Relaxed structures: LuIr2

In LuIr2, every Ir atom was replaced by Cu or Ru. Each began in the structure of LuIr2, and the atoms and the lattice relaxed within its symmetry.

LuIr2 (Fd-3m), relaxed in r2SCAN (our DFT code):
{"group": "Fd-3m", "origin": 2, "cell": {"a": 7.463}, "sites": [["Ir", "16d", 0, 0, 0.5], ["Lu", "8a", 0.125, 0.125, 0.125]]}

LuIr2 (Fd-3m), relaxed in PBEsol (our DFT code):
{"group": "Fd-3m", "origin": 2, "cell": {"a": 7.426}, "sites": [["Ir", "16d", 0, 0, 0.5], ["Lu", "8a", 0.125, 0.125, 0.125]]}

LuIr2 (Fd-3m), relaxed in WC (GPAW):
{"group": "Fd-3m", "origin": 2, "cell": {"a": 7.439}, "sites": [["Ir", "16d", 0, 0, 0.5], ["Lu", "8a", 0.125, 0.125, 0.125]]}

LuIr2 (Fd-3m), relaxed in rMS-RPBEl (VASP):
{"group": "Fd-3m", "origin": 2, "cell": {"a": 7.445}, "sites": [["Ir", "16d", 0, 0, 0.5], ["Lu", "8a", 0.125, 0.125, 0.125]]}

LuCu2 (Fd-3m), relaxed in PBEsol (our DFT code):
{"group": "Fd-3m", "origin": 2, "cell": {"a": 7.197}, "sites": [["Cu", "16d", 0, 0, 0.5], ["Lu", "8a", 0.125, 0.125, 0.125]]}

LuCu2 (Fd-3m), relaxed in WC (GPAW):
{"group": "Fd-3m", "origin": 2, "cell": {"a": 7.214}, "sites": [["Cu", "16d", 0, 0, 0.5], ["Lu", "8a", 0.125, 0.125, 0.125]]}

LuCu2 (Fd-3m), relaxed in rMS-RPBEl (VASP):
{"group": "Fd-3m", "origin": 2, "cell": {"a": 7.271}, "sites": [["Cu", "16d", 0, 0, 0.5], ["Lu", "8a", 0.125, 0.125, 0.125]]}

LuRu2 (Fd-3m), relaxed in PBEsol (our DFT code):
{"group": "Fd-3m", "origin": 2, "cell": {"a": 7.369}, "sites": [["Lu", "8a", 0.125, 0.125, 0.125], ["Ru", "16d", 0, 0, 0.5]]}

LuRu2 (Fd-3m), relaxed in WC (GPAW):
{"group": "Fd-3m", "origin": 2, "cell": {"a": 7.381}, "sites": [["Lu", "8a", 0.125, 0.125, 0.125], ["Ru", "16d", 0, 0, 0.5]]}

LuRu2 (Fd-3m), relaxed in rMS-RPBEl (VASP):
{"group": "Fd-3m", "origin": 2, "cell": {"a": 7.422}, "sites": [["Lu", "8a", 0.125, 0.125, 0.125], ["Ru", "16d", 0, 0, 0.5]]}

LuCu2 (Fd-3m), held on the lattice of LuIr2, relaxed in r2SCAN (our DFT code):
{"group": "Fd-3m", "origin": 2, "cell": {"a": 7.463}, "sites": [["Cu", "16d", 0, 0, 0.5], ["Lu", "8a", 0.125, 0.125, 0.125]]}

LuCu2 (Fd-3m), held on the lattice of LuIr2, relaxed in PBEsol (our DFT code):
{"group": "Fd-3m", "origin": 2, "cell": {"a": 7.426}, "sites": [["Cu", "16d", 0, 0, 0.5], ["Lu", "8a", 0.125, 0.125, 0.125]]}

LuCu2 (Fd-3m), held on the lattice of LuIr2, relaxed in WC (GPAW):
{"group": "Fd-3m", "origin": 2, "cell": {"a": 7.439}, "sites": [["Cu", "16d", 0, 0, 0.5], ["Lu", "8a", 0.125, 0.125, 0.125]]}

LuCu2 (Fd-3m), held on the lattice of LuIr2, relaxed in rMS-RPBEl (VASP):
{"group": "Fd-3m", "origin": 2, "cell": {"a": 7.445}, "sites": [["Cu", "16d", 0, 0, 0.5], ["Lu", "8a", 0.125, 0.125, 0.125]]}
